Relaxed structures: ScInGa2O6

In ScInGa2O6, every Sc atom was replaced by Al or Y. Each began in the structure of ScInGa2O6, and the atoms and the lattice relaxed within its symmetry.

YInGa2O6 (P-3m1), held on the lattice of ScInGa2O6, relaxed in PBEsol (VASP):
{"group": "P-3m1", "cell": {"a": 3.311, "c": 11.883}, "sites": [["Ga", "2d", "1/3", "2/3", 0.2517], ["In", "1b", 0, 0, 0.5], ["O", "2c", 0, 0, 0.2501], ["O", "2d", "1/3", "2/3", 0.091], ["O", "2d", "1/3", "2/3", 0.4137], ["Y", "1a", 0, 0, 0]]}
